Relaxed structures: Mg2ZnO3

Films of Mg2ZnO3 with (001) faces were cut to different thicknesses. Each has the bulk's composition, and bare surfaces. Indices refer to the conventional cell of the ordered crystal (Immm). On the cubic axes of the simpler crystal in which Mg and Zn aren't told apart, (001) is of the type {110}. The in-plane lattice was held at the bulk's, and all atoms relaxed.

The (001) surface of Mg2ZnO3 (Immm), 4.5 Å film, relaxed in PBE (Quantum ESPRESSO):
6
Lattice="3.0308 0 0 0 4.2766 0 0 0 16.1131" pbc="T T F"
O 1.515 0 6.547
Mg 1.515 2.138 6.666
Zn 0 0 8.057
O 0 2.138 8.057
Mg 1.515 2.138 9.447
O 1.515 0 9.566

The (001) surface of Mg2ZnO3 (Immm), 9.1 Å film, relaxed in PBE (Quantum ESPRESSO):
12
Lattice="3.0308 0 0 0 4.2766 0 0 0 20.6496" pbc="T T F"
O 1.515 0 6.538
Mg 1.515 2.138 6.708
Zn 0 0 7.939
O 0 2.138 8.024
O 1.515 0 9.616
Mg 1.515 2.138 9.614
Mg 0 0 11.035
O 0 2.138 11.033
O 1.515 0 12.626
Zn 1.515 2.138 12.71
Mg 0 0 13.942
O 0 2.138 14.111

The (001) surface of Mg2ZnO3 (Immm), 13.6 Å film, relaxed in PBE (Quantum ESPRESSO):
18
Lattice="3.0308 0 0 0 4.2766 0 0 0 25.186" pbc="T T F"
O 1.515 0 6.535
Mg 1.515 2.138 6.698
Zn 0 0 7.944
O 0 2.138 8.02
O 1.515 0 9.611
Mg 1.515 2.138 9.59
O 0 2.138 11.034
Mg 0 0 11.073
O 1.515 0 12.593
Zn 1.515 2.138 12.593
Mg 0 0 14.113
O 0 2.138 14.152
O 1.515 0 15.575
Mg 1.515 2.138 15.596
Zn 0 0 17.242
O 0 2.138 17.166
Mg 1.515 2.138 18.488
O 1.515 0 18.651

The (001) surface of Mg2ZnO3 (Immm), 18.1 Å film, relaxed in PBE (Quantum ESPRESSO):
24
Lattice="3.0308 0 0 0 4.2766 0 0 0 29.7225" pbc="T T F"
O 1.515 0 6.535
Mg 1.515 2.138 6.698
Zn 0 0 7.944
O 0 2.138 8.019
O 1.515 0 9.609
Mg 1.515 2.138 9.59
O 0 2.138 11.032
Mg 0 0 11.067
O 1.515 0 12.591
Zn 1.515 2.138 12.6
Mg 0 0 14.089
O 0 2.138 14.146
O 1.515 0 15.576
Mg 1.515 2.138 15.633
Zn 0 0 17.123
O 0 2.138 17.132
O 1.515 0 18.69
Mg 1.515 2.138 18.656
Mg 0 0 20.133
O 0 2.138 20.114
O 1.515 0 21.704
Zn 1.515 2.138 21.779
Mg 0 0 23.024
O 0 2.138 23.187
